Relaxed structures: ScCoNiGe2

In ScCoNiGe2, every Co atom was replaced by Fe, Ru, Ir or Pt. Each began in the structure of ScCoNiGe2, and the atoms and the lattice relaxed within its symmetry.

ScIrNiGe2 (I-4m2), held on the lattice of ScCoNiGe2, relaxed in PBEsol (VASP):
{"group": "I-4m2", "cell": {"a": 3.818, "c": 9.957}, "sites": [["Ge", "4e", 0, 0, 0.3858], ["Ir", "2c", 0, 0.5, 0.25], ["Ni", "2d", 0, 0.5, 0.75], ["Sc", "2a", 0, 0, 0]]}
